CSi3O8 (R3m)

CSi3O8 was derived from GeSi3O8 (R3m; itself made from SiO2 by substitution) by replacing Ge by C.

The DFT code relaxed the cell in PBEsol, with the DFT code's soft PAW datasets, plane waves to 420 eV, Gaussian smearing of 0.02 eV. That geometry also served for the hybrid HSE06. A copy was also relaxed with the machine-learned potential MACE-MPA-0.

Computing times, on virtual CPUs of a shared Intel Xeon (Granite Rapids) server
Method | k-points | One run
PBEsol | 6×6×6 | 67 s on 1 CPU
HSE06 | 3×3×3 | 73 s on 1 CPU
MACE-MPA-0 | n/a | under 1 s on 1 CPU
One run is the wall time to compute the 12-atom cell from scratch, at fixed geometry with those k-points, plus any analysis of its bands, orbitals and charges, which differs between methods.

A machine-learned potential finds that this structure, once disturbed, distorts and gains at least 87 meV per atom. The formation energy's elemental references include diamond-cubic C.

The crystal is trigonal (R3m). Its primitive cell in extended XYZ format, in Å:
12
Lattice="-5.0395 0 0 2.5198 -4.3643 0 2.5198 1.4548 8.2729" pbc="T T T"
O 0 -2.91 0.425
O 1.258 -3.636 2.644
O 0 -1.457 2.644
O -1.258 -3.636 2.644
O 0 0 4.842
O 1.148 -0.663 6.653
O 2.52 -3.038 6.653
O -1.148 -0.663 6.653
Si 0 0 3.24
Si 0 -2.91 2.025
Si 2.52 -1.455 7.087
C 0 0 6.193

At 0 K, PBEsol finds it unstable, with imaginary vibration at the zone centre (down to 207i cm⁻¹).

Band gap (eV): PBEsol gives 5.09, HSE06 gives 6.92
Formation energy (eV/atom): PBEsol gives −2.242, MACE-MPA-0 gives −2.341
Volume per atom (Å³): PBEsol gives 15.16, MACE-MPA-0 gives 15.32
Harmonic-mean electron mass (m_e): PBEsol gives 0.607

In PBEsol the gap is direct; the valence edge is mainly O p; the conduction edge is mainly Si s and O s.